PtAgCuAl3 (Pmm2)

The starting structure is that of PtAl2 (Fm-3m), with 1/4 of the Al replaced by Ag and 1/2 of the Pt replaced by Cu in one ordered arrangement.

Structure relaxed by r2SCAN in our DFT code. Relaxed separately: PBEsol (our DFT code).

Computing times, on virtual CPUs of a shared AMD EPYC server
Method | k-points | One run
r2SCAN (our DFT code) | 10×10×7 | 1.7 min on 1 CPU
PBEsol (our DFT code) | 10×10×7 | 61 s on 1 CPU
r2SCAN-L (VASP) | 10×10×7 | not given
r2SCAN+SOC (our DFT code) | 10×10×7 | 2.7 min on 2 CPUs
HSE06 (our DFT code) | 8×8×6 | 2.4 min on 4 CPUs
HISS (our DFT code) | 8×8×6 | 2.3 min on 4 CPUs
One run is the wall time to compute the 6-atom cell from scratch, at fixed geometry with those k-points, plus any analysis of its bands, orbitals and charges, which differs between methods.

The plasma energy is the unscreened one, from the bands' slopes on the Fermi surface, which was sampled on a fine grid of its own, and not on the k-mesh. It is not the plasmon's energy, which is shifted by transitions between bands. Among metals that have been measured, Drude fits to optical data mostly come within 10% of such values for simple and noble metals. They are up to about 40% lower for transition metals and their compounds, and lower still for strongly correlated ones. The mean over directions is a root mean square. Spin-orbit coupling can matter with Pt: in tests on metals with 5d elements, it lowered the plasma energy by 5% typically and 17% at most. The resistivity is only the part that phonons cause in a perfect, ordered crystal, by the Boltzmann equation with harmonic phonons and no thermal expansion. In tests, half of 74 compounds measured 1.1 to 2 times r2SCAN's value, or 1.2 to 2.1 times PBEsol's, in part from their defects. A quarter measured more, carbides often several times as much, and a few about a third less than was computed. Spin-orbit coupling is left out, and can matter with Pt: in tests with Ta, W, Re, Ir and Pt, leaving it out put the resistivity 4 to 36% low. The mean over directions is the inverse of the mean conductivity, and is near a polycrystal's value.

data_PtAgCuAl3
_symmetry_space_group_name_H-M 'Pmm2'
_symmetry_Int_Tables_number 25
_cell_length_a 4.137
_cell_length_b 4.141
_cell_length_c 5.987
_cell_angle_alpha 90
_cell_angle_beta 90
_cell_angle_gamma 90
loop_
_atom_site_label
_atom_site_fract_x
_atom_site_fract_y
_atom_site_fract_z
Al1 0.5 0 0.2485
Al2 0 0.5 0.7473
Al3 0 0.5 0.2393
Cu1 0 0 0.0153
Ag1 0.5 0 0.7727
Pt1 0.5 0.5 0.4769

Method | Formation energy (eV/atom) | Volume per atom (Å³) | Resistivity from phonons at 300 K (mean over directions), in μΩ cm | Drude plasma energy (mean over directions), in eV
r2SCAN | −0.355 | 17.10 | 10.0 | 7.05
PBEsol | −0.321 | 16.91 | 9.6 | 6.99

It has no band gap in r2SCAN. It has none in HSE06 or HISS either. The force field EAM has no result, as its cell changes shape by over a third as it relaxes.

At 0 K, r2SCAN finds no imaginary vibration in a supercell of 108 atoms.